Computed properties of In2AlB3N6 (P-6)

In2AlB3N6 was built from Ga2AlB3N6 (P-6; itself made from BN by substitution) by replacing Ga by In.

We optimised the atoms and lattice with plane-wave PBE+D3(BJ) in VASP, keeping the symmetry. We then ran the hybrid HSEsol (VASP) on the result. For comparison we relaxed it with the machine-learned potential PET-OMAD-S+D3(BJ).

Computing times, on virtual CPUs of a shared server
Method | k-points | One run
PBE+D3(BJ) (VASP) | 6×6×4 | 83 s on 1 CPU
r2SCAN+rVV10 (VASP) | 6×6×4 | 7.3 min on 1 CPU
HSEsol (VASP) | 3×3×2 | 4.7 min on 2 CPUs
PET-OMAD-S+D3(BJ) | n/a | under 1 s on 1 CPU
One run is the wall time to compute the 12-atom cell from scratch, at fixed geometry with those k-points, plus any analysis of its bands, orbitals and charges, which differs between methods.

A machine-learned potential finds that this structure, once disturbed, distorts and gains at least 184 meV per atom.

The crystal is hexagonal (P-6). Its primitive cell in POSCAR format:
In2AlB3N6
1.0
5.0992 0 0
-2.5496 4.4161 0
0 0 6.7658
B N Al In
3 6 1 2
Direct
0.6667 0.3333 0.5
0.3333 0.6667 0
0.3333 0.6667 0.5
0.5851 0.5845 0.5
0.6293 0.9231 0
0.4155 0.0006 0.5
0.2938 0.3707 0
0.9994 0.4149 0.5
0.0769 0.7062 0
0 0 0
0 0 0.5
0.6667 0.3333 0

Al has 3 N at 1.73 Å; In has 3 N at 2.00 to 2.12 Å; B has 3 N at 1.42 to 1.54 Å.

Property | Method and value
Band gap (eV) | PBE+D3(BJ) gives 2.05, HSEsol gives 3.13
Formation energy (eV/atom) | PBE+D3(BJ) gives −0.434, PET-OMAD-S+D3(BJ) gives −0.479
Volume per atom (Å³) | PBE+D3(BJ) gives 12.70, PET-OMAD-S+D3(BJ) gives 12.30
Harmonic-mean electron mass (m_e) | PBE+D3(BJ) gives 0.702
Harmonic-mean hole mass (m_e) | PBE+D3(BJ) gives 2.11

In PBE+D3(BJ) the gap is direct; the valence edge is mainly N p.

At 0 K, PET-OMAD-S+D3(BJ) finds it unstable, with imaginary vibration at the zone centre (down to 78i cm⁻¹).